Relaxed structures: Co2Si

In Co2Si, one Si atom in 8 was replaced by Al or In. All runs used one cell of 24 atoms, in which the atoms and the lattice relaxed.

Al substituting for Si in Co2Si (Pnma), 1 in 8, spin-polarized, relaxed in PBE (VASP):
24
Lattice="-4.8783 3.7343 0.0065 4.8783 3.7343 -0.0065 0.0095 -3.7343 -7.0537" pbc="T T T"
Co -1.539 0.934 -6.621
Co 3.278 0.934 -6.602
Al -3.911 0.934 -6.321
Si 0.98 0.934 -6.313
Co -0.186 -0.893 -5.472
Co -0.186 2.76 -5.472
Co 2.258 -0.919 -5.069
Co 2.258 2.786 -5.069
Si -1.488 0.934 -4.282
Si 3.458 0.934 -4.292
Co 0.836 0.934 -3.98
Co 0.854 4.668 -3.935
Co -0.858 -0.933 -3.064
Co -0.858 2.8 -3.064
Si -3.421 2.808 -2.785
Si 1.458 2.793 -2.792
Co -2.26 0.934 -1.99
Co -2.266 4.668 -1.977
Co 0.17 0.934 -1.593
Co 0.164 4.668 -1.551
Si -0.937 2.783 -0.714
Si 3.942 2.818 -0.721
Co -3.255 2.754 -0.479
Co 1.624 2.848 -0.485

In substituting for Si in Co2Si (Pnma), 1 in 8, spin-polarized, relaxed in PBE (VASP):
24
Lattice="-4.9347 3.7656 0.0202 4.9347 3.7656 -0.0202 0.0294 -3.7656 -7.1346" pbc="T T T"
Co -1.435 0.941 -6.724
Co 3.309 0.941 -6.688
In -3.912 0.941 -6.387
Si 1.019 0.941 -6.362
Co -0.211 -0.838 -5.495
Co -0.211 2.721 -5.495
Co 2.298 -0.877 -5.087
Co 2.298 2.76 -5.087
Si -1.51 0.941 -4.325
Si 3.529 0.941 -4.336
Co 0.83 0.941 -4.011
Co 0.874 4.707 -3.912
Co -0.861 -0.941 -3.099
Co -0.861 2.824 -3.099
Si -3.459 2.841 -2.809
Si 1.476 2.807 -2.829
Co -2.273 0.941 -2.027
Co -2.284 4.707 -1.998
Co 0.157 0.941 -1.668
Co 0.166 4.707 -1.578
Si -0.964 2.803 -0.752
Si 3.971 2.845 -0.772
Co -3.264 2.697 -0.528
Co 1.671 2.952 -0.548
